Computed properties of InVP2Cl2 (P-6m2)

InVP2Cl2 was built from InVP2I2 (P-6m2; itself made from WSe2 by substitution) by replacing I by Cl.

Method
PBE+D3(BJ): plane-wave DFT (GPAW), gave the structure

Computing times, on virtual CPUs of a shared server
Method | k-points | One run
PBE+D3(BJ) (GPAW) | 12×12×3 | 2.1 min on 2 CPUs
SCAN (VASP) | 12×12×3 | not given
One run is the wall time to compute the 6-atom cell from scratch, at fixed geometry with those k-points, plus any analysis of its bands, orbitals and charges, which differs between methods.

A machine-learned potential finds that this structure, once disturbed, distorts and gains at least 81 meV per atom. The density of states is a broadened average over interpolated bands, and can be 20% or more from the value at the Fermi level itself. The formation energy's elemental references include orthorhombic P.

Structure
The crystal is hexagonal, P-6m2 (No. 187), with a = 3.623 Å, c = 11.387 Å. Its sites are P 2h (1/3, 2/3, 0.4007); V 1f (2/3, 1/3, 1/2); In 1c (1/3, 2/3, 0); Cl 2i (2/3, 1/3, 0.1635).

Properties
Formation energy (eV/atom): PBE+D3(BJ) gives −0.444
Volume per atom (Å³): PBE+D3(BJ) gives 21.57
Density of states at E_F (states/eV per atom): PBE+D3(BJ) gives 0.74

It has no band gap in PBE+D3(BJ), and the states at the Fermi level are mainly V d, Cl p and In s.